Relaxed structures: Rh3NiZn4

In Rh3NiZn4, one Ni atom in 4 was replaced by Mn, Pd or Au. All runs used one cell of 32 atoms, in which the atoms and the lattice relaxed.

Rh3NiZn4 (P4/mmm), relaxed in r2SCAN+rVV10:
{"group": "P4/mmm", "cell": {"a": 2.955, "c": 11.668}, "sites": [["Ni", "1a", 0, 0, 0], ["Rh", "1b", 0, 0, 0.5], ["Rh", "2g", 0, 0, 0.2418], ["Zn", "2h", 0.5, 0.5, 0.1158], ["Zn", "2h", 0.5, 0.5, 0.3714]]}

Mn substituting for Ni in Rh3NiZn4 (P4/mmm), 1 in 4, spin-polarized, relaxed in r2SCAN:
{"group": "I4/mmm", "cell": {"a": 5.975, "c": 23.397}, "sites": [["Mn", "2a", 0, 0, 0], ["Ni", "2b", 0, 0, 0.5], ["Ni", "4c", 0, 0.5, 0], ["Rh", "4d", 0, 0.5, 0.25], ["Rh", "4e", 0, 0, 0.1165], ["Rh", "4e", 0, 0, 0.2519], ["Rh", "4e", 0, 0, 0.3746], ["Rh", "8g", 0, 0.5, 0.1215], ["Zn", "16m", 0.2392, 0.2392, 0.44], ["Zn", "16m", 0.2445, 0.2445, 0.1861]]}

Mn substituting for Ni in Rh3NiZn4 (P4/mmm), 1 in 4, spin-polarized, relaxed in PBEsol:
{"group": "I4/mmm", "cell": {"a": 5.942, "c": 23.294}, "sites": [["Mn", "2a", 0, 0, 0], ["Ni", "2b", 0, 0, 0.5], ["Ni", "4c", 0, 0.5, 0], ["Rh", "4d", 0, 0.5, 0.25], ["Rh", "4e", 0, 0, 0.1165], ["Rh", "4e", 0, 0, 0.252], ["Rh", "4e", 0, 0, 0.3752], ["Rh", "8g", 0, 0.5, 0.1214], ["Zn", "16m", 0.2409, 0.2409, 0.4407], ["Zn", "16m", 0.2446, 0.2446, 0.186]]}

Mn substituting for Ni in Rh3NiZn4 (P4/mmm), 1 in 4, spin-polarized, relaxed in r2SCAN+rVV10:
{"group": "I4/mmm", "cell": {"a": 5.95, "c": 23.311}, "sites": [["Mn", "2a", 0, 0, 0], ["Ni", "2b", 0, 0, 0.5], ["Ni", "4c", 0, 0.5, 0], ["Rh", "4d", 0, 0.5, 0.25], ["Rh", "4e", 0, 0, 0.1166], ["Rh", "4e", 0, 0, 0.2519], ["Rh", "4e", 0, 0, 0.3747], ["Rh", "8g", 0, 0.5, 0.1215], ["Zn", "16m", 0.2395, 0.2395, 0.4402], ["Zn", "16m", 0.2446, 0.2446, 0.1861]]}

Pd substituting for Ni in Rh3NiZn4 (P4/mmm), 1 in 4, relaxed in r2SCAN:
{"group": "I4/mmm", "cell": {"a": 5.95, "c": 23.553}, "sites": [["Ni", "2b", 0, 0, 0.5], ["Ni", "4c", 0, 0.5, 0], ["Pd", "2a", 0, 0, 0], ["Rh", "4d", 0, 0.5, 0.25], ["Rh", "4e", 0, 0, 0.1223], ["Rh", "4e", 0, 0, 0.2503], ["Rh", "4e", 0, 0, 0.3768], ["Rh", "8g", 0, 0.5, 0.1219], ["Zn", "16m", 0.2449, 0.2449, 0.4402], ["Zn", "16m", 0.2491, 0.2491, 0.1864]]}

Pd substituting for Ni in Rh3NiZn4 (P4/mmm), 1 in 4, relaxed in PBEsol:
{"group": "I4/mmm", "cell": {"a": 5.926, "c": 23.468}, "sites": [["Ni", "2b", 0, 0, 0.5], ["Ni", "4c", 0, 0.5, 0], ["Pd", "2a", 0, 0, 0], ["Rh", "4d", 0, 0.5, 0.25], ["Rh", "4e", 0, 0, 0.1222], ["Rh", "4e", 0, 0, 0.2504], ["Rh", "4e", 0, 0, 0.3767], ["Rh", "8g", 0, 0.5, 0.1219], ["Zn", "16m", 0.2449, 0.2449, 0.4403], ["Zn", "16m", 0.2489, 0.2489, 0.1864]]}

Pd substituting for Ni in Rh3NiZn4 (P4/mmm), 1 in 4, relaxed in r2SCAN+rVV10:
{"group": "I4/mmm", "cell": {"a": 5.927, "c": 23.465}, "sites": [["Ni", "2b", 0, 0, 0.5], ["Ni", "4c", 0, 0.5, 0], ["Pd", "2a", 0, 0, 0], ["Rh", "4d", 0, 0.5, 0.25], ["Rh", "4e", 0, 0, 0.1222], ["Rh", "4e", 0, 0, 0.2503], ["Rh", "4e", 0, 0, 0.3767], ["Rh", "8g", 0, 0.5, 0.1219], ["Zn", "16m", 0.2449, 0.2449, 0.4403], ["Zn", "16m", 0.249, 0.249, 0.1864]]}

Au substituting for Ni in Rh3NiZn4 (P4/mmm), 1 in 4, relaxed in r2SCAN:
{"group": "I4/mmm", "cell": {"a": 5.971, "c": 23.549}, "sites": [["Au", "2a", 0, 0, 0], ["Ni", "2b", 0, 0, 0.5], ["Ni", "4c", 0, 0.5, 0], ["Rh", "4d", 0, 0.5, 0.25], ["Rh", "4e", 0, 0, 0.1214], ["Rh", "4e", 0, 0, 0.2506], ["Rh", "4e", 0, 0, 0.3749], ["Rh", "8g", 0, 0.5, 0.1223], ["Zn", "16m", 0.2407, 0.2407, 0.4391], ["Zn", "16m", 0.2474, 0.2474, 0.1867]]}

Au substituting for Ni in Rh3NiZn4 (P4/mmm), 1 in 4, relaxed in PBEsol:
{"group": "I4/mmm", "cell": {"a": 5.947, "c": 23.465}, "sites": [["Au", "2a", 0, 0, 0], ["Ni", "2b", 0, 0, 0.5], ["Ni", "4c", 0, 0.5, 0], ["Rh", "4d", 0, 0.5, 0.25], ["Rh", "4e", 0, 0, 0.1212], ["Rh", "4e", 0, 0, 0.2507], ["Rh", "4e", 0, 0, 0.3748], ["Rh", "8g", 0, 0.5, 0.1223], ["Zn", "16m", 0.2408, 0.2408, 0.4392], ["Zn", "16m", 0.2472, 0.2472, 0.1867]]}

Au substituting for Ni in Rh3NiZn4 (P4/mmm), 1 in 4, relaxed in r2SCAN+rVV10:
{"group": "I4/mmm", "cell": {"a": 5.947, "c": 23.462}, "sites": [["Au", "2a", 0, 0, 0], ["Ni", "2b", 0, 0, 0.5], ["Ni", "4c", 0, 0.5, 0], ["Rh", "4d", 0, 0.5, 0.25], ["Rh", "4e", 0, 0, 0.1214], ["Rh", "4e", 0, 0, 0.2507], ["Rh", "4e", 0, 0, 0.3749], ["Rh", "8g", 0, 0.5, 0.1223], ["Zn", "16m", 0.2407, 0.2407, 0.4392], ["Zn", "16m", 0.2474, 0.2474, 0.1867]]}

Au substituting for Ni in Rh3NiZn4 (P4/mmm), 1 in 4, relaxed in HSE06:
{"group": "I4/mmm", "cell": {"a": 5.991, "c": 23.64}, "sites": [["Au", "2a", 0, 0, 0], ["Ni", "2b", 0, 0, 0.5], ["Ni", "4c", 0, 0.5, 0], ["Rh", "4d", 0, 0.5, 0.25], ["Rh", "4e", 0, 0, 0.1217], ["Rh", "4e", 0, 0, 0.2504], ["Rh", "4e", 0, 0, 0.3748], ["Rh", "8g", 0, 0.5, 0.1228], ["Zn", "16m", 0.2412, 0.2412, 0.4382], ["Zn", "16m", 0.2478, 0.2478, 0.1869]]}
